Relaxed structures: Ga2Al2P3As

In Ga2Al2P3As, every Ga atom was replaced by B or In. Each began in the structure of Ga2Al2P3As, and the atoms and the lattice relaxed within its symmetry.

Ga2Al2P3As (P3m1), relaxed in LDA (VASP):
{"group": "P3m1", "cell": {"a": 3.859, "c": 12.71}, "sites": [["Al", "1a", 0, 0, 0.2444], ["Al", "1a", 0, 0, 0.7514], ["As", "1a", 0, 0, 0.437], ["Ga", "1c", "2/3", "1/3", 0.5062], ["Ga", "1c", "2/3", "1/3", 0.9988], ["P", "1a", 0, 0, 0.9377], ["P", "1c", "2/3", "1/3", 0.1838], ["P", "1c", "2/3", "1/3", 0.6906]]}

Ga2Al2P3As (P3m1), relaxed in r2SCAN+rVV10 (our DFT code):
{"group": "P3m1", "cell": {"a": 3.881, "c": 12.789}, "sites": [["Al", "1a", 0, 0, 0.2446], ["Al", "1a", 0, 0, 0.7513], ["As", "1a", 0, 0, 0.4367], ["Ga", "1c", "2/3", "1/3", 0.506], ["Ga", "1c", "2/3", "1/3", 0.999], ["P", "1a", 0, 0, 0.9373], ["P", "1c", "2/3", "1/3", 0.1843], ["P", "1c", "2/3", "1/3", 0.6908]]}

B2Al2P3As (P3m1), relaxed in r2SCAN (our DFT code):
{"group": "P3m1", "cell": {"a": 3.559, "c": 12.09}, "sites": [["Al", "1a", 0, 0, 0.2471], ["Al", "1a", 0, 0, 0.7531], ["As", "1a", 0, 0, 0.4512], ["B", "1c", "2/3", "1/3", 0.0017], ["B", "1c", "2/3", "1/3", 0.5084], ["P", "1a", 0, 0, 0.9499], ["P", "1c", "2/3", "1/3", 0.1663], ["P", "1c", "2/3", "1/3", 0.6723]]}

B2Al2P3As (P3m1), relaxed in PBEsol (our DFT code):
{"group": "P3m1", "cell": {"a": 3.537, "c": 12.084}, "sites": [["Al", "1a", 0, 0, 0.2478], ["Al", "1a", 0, 0, 0.7541], ["As", "1a", 0, 0, 0.4519], ["B", "1c", "2/3", "1/3", 0.0011], ["B", "1c", "2/3", "1/3", 0.5081], ["P", "1a", 0, 0, 0.9507], ["P", "1c", "2/3", "1/3", 0.165], ["P", "1c", "2/3", "1/3", 0.6713]]}

B2Al2P3As (P3m1), relaxed in LDA (VASP):
{"group": "P3m1", "cell": {"a": 3.519, "c": 12.024}, "sites": [["Al", "1a", 0, 0, 0.2478], ["Al", "1a", 0, 0, 0.7541], ["As", "1a", 0, 0, 0.4518], ["B", "1c", "2/3", "1/3", 0.0011], ["B", "1c", "2/3", "1/3", 0.5082], ["P", "1a", 0, 0, 0.9507], ["P", "1c", "2/3", "1/3", 0.165], ["P", "1c", "2/3", "1/3", 0.6713]]}

B2Al2P3As (P3m1), relaxed in r2SCAN+rVV10 (our DFT code):
{"group": "P3m1", "cell": {"a": 3.551, "c": 12.078}, "sites": [["Al", "1a", 0, 0, 0.2473], ["Al", "1a", 0, 0, 0.7533], ["As", "1a", 0, 0, 0.4512], ["B", "1c", "2/3", "1/3", 0.0016], ["B", "1c", "2/3", "1/3", 0.5083], ["P", "1a", 0, 0, 0.9499], ["P", "1c", "2/3", "1/3", 0.1662], ["P", "1c", "2/3", "1/3", 0.6722]]}

In2Al2P3As (P3m1), relaxed in r2SCAN (our DFT code):
{"group": "P3m1", "cell": {"a": 4.041, "c": 13.364}, "sites": [["Al", "1a", 0, 0, 0.2445], ["Al", "1a", 0, 0, 0.7517], ["As", "1a", 0, 0, 0.4277], ["In", "1c", "2/3", "1/3", 0.5071], ["In", "1c", "2/3", "1/3", 0.9997], ["P", "1a", 0, 0, 0.929], ["P", "1c", "2/3", "1/3", 0.1917], ["P", "1c", "2/3", "1/3", 0.6985]]}

In2Al2P3As (P3m1), relaxed in PBEsol (our DFT code):
{"group": "P3m1", "cell": {"a": 4.03, "c": 13.308}, "sites": [["Al", "1a", 0, 0, 0.2439], ["Al", "1a", 0, 0, 0.7515], ["As", "1a", 0, 0, 0.4279], ["In", "1c", "2/3", "1/3", 0.5075], ["In", "1c", "2/3", "1/3", 0.9997], ["P", "1a", 0, 0, 0.9294], ["P", "1c", "2/3", "1/3", 0.1915], ["P", "1c", "2/3", "1/3", 0.6987]]}

In2Al2P3As (P3m1), relaxed in r2SCAN+rVV10 (our DFT code):
{"group": "P3m1", "cell": {"a": 4.029, "c": 13.333}, "sites": [["Al", "1a", 0, 0, 0.2444], ["Al", "1a", 0, 0, 0.7516], ["As", "1a", 0, 0, 0.4276], ["In", "1c", "2/3", "1/3", 0.5073], ["In", "1c", "2/3", "1/3", 0.9999], ["P", "1a", 0, 0, 0.929], ["P", "1c", "2/3", "1/3", 0.1917], ["P", "1c", "2/3", "1/3", 0.6985]]}

In2Al2P3As (P3m1), held on the lattice of Ga2Al2P3As, relaxed in r2SCAN (our DFT code):
{"group": "P3m1", "cell": {"a": 3.891, "c": 12.816}, "sites": [["Al", "1a", 0, 0, 0.2429], ["Al", "1a", 0, 0, 0.7503], ["As", "1a", 0, 0, 0.4262], ["In", "1c", "2/3", "1/3", 0.0009], ["In", "1c", "2/3", "1/3", 0.5085], ["P", "1a", 0, 0, 0.9285], ["P", "1c", "2/3", "1/3", 0.1929], ["P", "1c", "2/3", "1/3", 0.6998]]}

In2Al2P3As (P3m1), held on the lattice of Ga2Al2P3As, relaxed in PBEsol (our DFT code):
{"group": "P3m1", "cell": {"a": 3.885, "c": 12.786}, "sites": [["Al", "1a", 0, 0, 0.2423], ["Al", "1a", 0, 0, 0.7501], ["As", "1a", 0, 0, 0.4263], ["In", "1c", "2/3", "1/3", 0.0009], ["In", "1c", "2/3", "1/3", 0.5089], ["P", "1a", 0, 0, 0.9287], ["P", "1c", "2/3", "1/3", 0.1928], ["P", "1c", "2/3", "1/3", 0.7]]}

In2Al2P3As (P3m1), held on the lattice of Ga2Al2P3As, relaxed in r2SCAN+rVV10 (our DFT code):
{"group": "P3m1", "cell": {"a": 3.881, "c": 12.789}, "sites": [["Al", "1a", 0, 0, 0.2428], ["Al", "1a", 0, 0, 0.7502], ["As", "1a", 0, 0, 0.4261], ["In", "1c", "2/3", "1/3", 0.0011], ["In", "1c", "2/3", "1/3", 0.5087], ["P", "1a", 0, 0, 0.9284], ["P", "1c", "2/3", "1/3", 0.1929], ["P", "1c", "2/3", "1/3", 0.6998]]}
